Relaxed structures: B2NSb

Biaxial strain was applied to a sheet of B2NSb in its plane. Positive strain is tensile. Only the atoms relaxed in the strained cells.

A sheet of B2NSb, relaxed in PBEsol (VASP):
8
Lattice="5.3075 0 0 0 5.0589 0 0 0 15.3878" pbc="T T F"
Sb 0.463 1.265 6.311
B 2.432 1.265 7.459
N 3.124 0 7.694
B 4.59 0 7.694
N 3.124 2.529 7.694
B 4.59 2.529 7.694
B 2.432 3.794 7.929
Sb 0.463 3.794 9.077

A sheet of B2NSb, relaxed in LAK (VASP):
8
Lattice="5.3326 0 0 0 5.0944 0 0 0 15.3878" pbc="T T F"
Sb 0.458 1.274 6.28
B 2.452 1.274 7.443
N 3.14 0 7.694
B 4.608 0 7.694
N 3.14 2.547 7.694
B 4.608 2.547 7.694
B 2.452 3.821 7.945
Sb 0.458 3.821 9.108

A sheet of B2NSb, +0.75% biaxial strain in its plane, relaxed in r2SCAN (VASP):
8
Lattice="5.3374 0 0 0 5.1108 0 0 0 15.3878" pbc="T T F"
Sb 0.462 1.278 6.319
B 2.455 1.278 7.46
N 3.142 0 7.694
B 4.608 0 7.694
N 3.142 2.555 7.694
B 4.608 2.555 7.694
B 2.455 3.833 7.928
Sb 0.462 3.833 9.069

A sheet of B2NSb, +0.75% biaxial strain in its plane, relaxed in PBEsol (VASP):
8
Lattice="5.3473 0 0 0 5.0969 0 0 0 15.3878" pbc="T T F"
Sb 0.468 1.274 6.334
B 2.456 1.274 7.469
N 3.148 0 7.694
B 4.617 0 7.694
N 3.148 2.548 7.694
B 4.617 2.548 7.694
B 2.456 3.823 7.919
Sb 0.468 3.823 9.054

A sheet of B2NSb, +0.75% biaxial strain in its plane, relaxed in LAK (VASP):
8
Lattice="5.3734 0 0 0 5.1323 0 0 0 15.3878" pbc="T T F"
Sb 0.462 1.283 6.302
B 2.476 1.283 7.453
N 3.165 0 7.694
B 4.636 0 7.694
N 3.165 2.566 7.694
B 4.636 2.566 7.694
B 2.476 3.849 7.935
Sb 0.462 3.849 9.086

A sheet of B2NSb, +1.5% biaxial strain in its plane, relaxed in r2SCAN (VASP):
8
Lattice="5.3771 0 0 0 5.1489 0 0 0 15.3878" pbc="T T F"
Sb 0.466 1.287 6.341
B 2.479 1.287 7.47
N 3.167 0 7.694
B 4.636 0 7.694
N 3.167 2.574 7.694
B 4.636 2.574 7.694
B 2.479 3.862 7.918
Sb 0.466 3.862 9.047

A sheet of B2NSb, +1.5% biaxial strain in its plane, relaxed in PBEsol (VASP):
8
Lattice="5.3871 0 0 0 5.1348 0 0 0 15.3878" pbc="T T F"
Sb 0.472 1.284 6.356
B 2.48 1.284 7.478
N 3.172 0 7.694
B 4.644 0 7.694
N 3.172 2.567 7.694
B 4.644 2.567 7.694
B 2.48 3.851 7.91
Sb 0.472 3.851 9.032

A sheet of B2NSb, +1.5% biaxial strain in its plane, relaxed in LAK (VASP):
8
Lattice="5.4134 0 0 0 5.1706 0 0 0 15.3878" pbc="T T F"
Sb 0.467 1.293 6.323
B 2.5 1.293 7.463
N 3.189 0 7.694
B 4.664 0 7.694
N 3.189 2.585 7.694
B 4.664 2.585 7.694
B 2.5 3.878 7.924
Sb 0.467 3.878 9.064

A sheet of B2NSb, +2.25% biaxial strain in its plane, relaxed in r2SCAN (VASP):
8
Lattice="5.4169 0 0 0 5.1869 0 0 0 15.3878" pbc="T T F"
Sb 0.47 1.297 6.362
B 2.503 1.297 7.479
N 3.191 0 7.694
B 4.663 0 7.694
N 3.191 2.593 7.694
B 4.663 2.593 7.694
B 2.503 3.89 7.909
Sb 0.47 3.89 9.026

A sheet of B2NSb, +2.25% biaxial strain in its plane, relaxed in PBEsol (VASP):
8
Lattice="5.4269 0 0 0 5.1728 0 0 0 15.3878" pbc="T T F"
Sb 0.476 1.293 6.378
B 2.505 1.293 7.487
N 3.196 0 7.694
B 4.671 0 7.694
N 3.196 2.586 7.694
B 4.671 2.586 7.694
B 2.505 3.88 7.901
Sb 0.476 3.88 9.009

A sheet of B2NSb, +2.25% biaxial strain in its plane, relaxed in LAK (VASP):
8
Lattice="5.4534 0 0 0 5.2088 0 0 0 15.3878" pbc="T T F"
Sb 0.47 1.302 6.344
B 2.524 1.302 7.473
N 3.214 0 7.694
B 4.692 0 7.694
N 3.214 2.604 7.694
B 4.692 2.604 7.694
B 2.524 3.907 7.915
Sb 0.47 3.907 9.044

A sheet of B2NSb, +2.25% biaxial strain in its plane, relaxed in LDA (CP2K):
8
Lattice="5.3697 0 0 0 5.1504 0 0 0 15.3878" pbc="T T F"
Sb 0.467 1.288 6.401
B 2.474 1.288 7.488
N 3.162 0 7.694
B 4.63 0 7.694
N 3.162 2.575 7.694
B 4.63 2.575 7.694
B 2.474 3.863 7.9
Sb 0.467 3.863 8.986
